Relaxed structures: Y2Pt3NiGe4

In Y2Pt3NiGe4, one Ge atom in 12 (site 2 of 3) was replaced by Al or Ga. All runs used one cell of 30 atoms, in which the atoms and the lattice relaxed.

Y2Pt3NiGe4 (C222), relaxed in r2SCAN:
{"group": "C222", "cell": {"a": 5.904, "b": 5.924, "c": 10.249}, "sites": [["Ge", "2c", 0, 0.5, 0.5], ["Ge", "2d", 0, 0, 0.5], ["Ge", "4k", 0.25, 0.25, 0.1269], ["Ni", "2a", 0, 0, 0], ["Pt", "2b", 0, 0.5, 0], ["Pt", "4k", 0.25, 0.25, 0.3649], ["Y", "4k", 0.25, 0.25, 0.7591]]}

Y2Pt3NiGe4 (C222), relaxed in HSE06 (doubtful: it relaxed to a cell whose proportions differ from the given one's by over 8%):
{"group": "C222", "cell": {"a": 5.961, "b": 5.987, "c": 10.004}, "sites": [["Ge", "2c", 0, 0.5, 0.5], ["Ge", "2d", 0, 0, 0.5], ["Ge", "4k", 0.25, 0.25, 0.8758], ["Ni", "2a", 0, 0, 0], ["Pt", "2b", 0, 0.5, 0], ["Pt", "4k", 0.25, 0.25, 0.6312], ["Y", "4k", 0.25, 0.25, 0.2443]]}

Al substituting for Ge (site 2 of 3) in Y2Pt3NiGe4 (C222), 1 in 12, relaxed in PBEsol:
{"group": "C222", "cell": {"a": 5.848, "b": 17.608, "c": 10.233}, "sites": [["Al", "2d", 0, 0, 0.5], ["Ge", "2c", 0, 0.5, 0.5], ["Ge", "4h", 0, 0.1633, 0.5], ["Ge", "4h", 0, 0.3346, 0.5], ["Ge", "4k", 0.25, 0.25, 0.8692], ["Ge", "8l", 0.2492, 0.084, 0.126], ["Ni", "2a", 0, 0, 0], ["Ni", "4g", 0, 0.3324, 0], ["Pt", "2b", 0, 0.5, 0], ["Pt", "4g", 0, 0.1683, 0], ["Pt", "4k", 0.25, 0.25, 0.6315], ["Pt", "8l", 0.2486, 0.4177, 0.3625], ["Y", "4k", 0.25, 0.25, 0.2435], ["Y", "8l", 0.2487, 0.0833, 0.7601]]}

Al substituting for Ge (site 2 of 3) in Y2Pt3NiGe4 (C222), 1 in 12, relaxed in r2SCAN:
{"group": "C222", "cell": {"a": 5.914, "b": 17.752, "c": 10.199}, "sites": [["Al", "2d", 0, 0, 0.5], ["Ge", "2c", 0, 0.5, 0.5], ["Ge", "4h", 0, 0.1625, 0.5], ["Ge", "4h", 0, 0.335, 0.5], ["Ge", "4k", 0.25, 0.25, 0.8688], ["Ge", "8l", 0.249, 0.0842, 0.1248], ["Ni", "2a", 0, 0, 0], ["Ni", "4g", 0, 0.3318, 0], ["Pt", "2b", 0, 0.5, 0], ["Pt", "4g", 0, 0.1688, 0], ["Pt", "4k", 0.25, 0.25, 0.628], ["Pt", "8l", 0.2484, 0.4179, 0.3636], ["Y", "4k", 0.25, 0.25, 0.2462], ["Y", "8l", 0.2488, 0.0832, 0.7593]]}

Al substituting for Ge (site 2 of 3) in Y2Pt3NiGe4 (C222), 1 in 12, relaxed in HSE06:
{"group": "C222", "cell": {"a": 5.962, "b": 17.821, "c": 10.054}, "sites": [["Al", "2d", 0, 0, 0.5], ["Ge", "2c", 0, 0.5, 0.5], ["Ge", "4h", 0, 0.1623, 0.5], ["Ge", "4h", 0, 0.3354, 0.5], ["Ge", "4k", 0.25, 0.25, 0.87], ["Ge", "8l", 0.2482, 0.0844, 0.1219], ["Ni", "2a", 0, 0, 0], ["Ni", "4g", 0, 0.3319, 0], ["Pt", "2b", 0, 0.5, 0], ["Pt", "4g", 0, 0.1695, 0], ["Pt", "4k", 0.25, 0.25, 0.6256], ["Pt", "8l", 0.2482, 0.418, 0.3641], ["Y", "4k", 0.25, 0.25, 0.2494], ["Y", "8l", 0.2491, 0.0833, 0.7575]]}

Ga substituting for Ge (site 2 of 3) in Y2Pt3NiGe4 (C222), 1 in 12, relaxed in PBEsol:
{"group": "C222", "cell": {"a": 5.843, "b": 17.602, "c": 10.255}, "sites": [["Ga", "2d", 0, 0, 0.5], ["Ge", "2c", 0, 0.5, 0.5], ["Ge", "4h", 0, 0.1646, 0.5], ["Ge", "4h", 0, 0.3334, 0.5], ["Ge", "4k", 0.25, 0.25, 0.8711], ["Ge", "8l", 0.2498, 0.0836, 0.1267], ["Ni", "2a", 0, 0, 0], ["Ni", "4g", 0, 0.333, 0], ["Pt", "2b", 0, 0.5, 0], ["Pt", "4g", 0, 0.1674, 0], ["Pt", "4k", 0.25, 0.25, 0.6346], ["Pt", "8l", 0.247, 0.4166, 0.3623], ["Y", "4k", 0.25, 0.25, 0.2414], ["Y", "8l", 0.248, 0.083, 0.759]]}

Ga substituting for Ge (site 2 of 3) in Y2Pt3NiGe4 (C222), 1 in 12, relaxed in r2SCAN:
{"group": "C222", "cell": {"a": 5.926, "b": 17.774, "c": 10.181}, "sites": [["Ga", "2d", 0, 0, 0.5], ["Ge", "2c", 0, 0.5, 0.5], ["Ge", "4h", 0, 0.1641, 0.5], ["Ge", "4h", 0, 0.3338, 0.5], ["Ge", "4k", 0.25, 0.25, 0.8711], ["Ge", "8l", 0.2493, 0.0838, 0.1252], ["Ni", "2a", 0, 0, 0], ["Ni", "4g", 0, 0.3328, 0], ["Pt", "2b", 0, 0.5, 0], ["Pt", "4g", 0, 0.1679, 0], ["Pt", "4k", 0.25, 0.25, 0.6307], ["Pt", "8l", 0.2467, 0.4167, 0.3643], ["Y", "4k", 0.25, 0.25, 0.2445], ["Y", "8l", 0.2481, 0.083, 0.7575]]}

Ga substituting for Ge (site 2 of 3) in Y2Pt3NiGe4 (C222), 1 in 12, relaxed in HSE06:
{"group": "C222", "cell": {"a": 5.978, "b": 17.854, "c": 10.03}, "sites": [["Ga", "2d", 0, 0, 0.5], ["Ge", "2c", 0, 0.5, 0.5], ["Ge", "4h", 0, 0.1637, 0.5], ["Ge", "4h", 0, 0.3339, 0.5], ["Ge", "4k", 0.25, 0.25, 0.8724], ["Ge", "8l", 0.2483, 0.0839, 0.1224], ["Ni", "2a", 0, 0, 0], ["Ni", "4g", 0, 0.3329, 0], ["Pt", "2b", 0, 0.5, 0], ["Pt", "4g", 0, 0.1687, 0], ["Pt", "4k", 0.25, 0.25, 0.6281], ["Pt", "8l", 0.2462, 0.4167, 0.3651], ["Y", "4k", 0.25, 0.25, 0.2477], ["Y", "8l", 0.2483, 0.083, 0.7556]]}
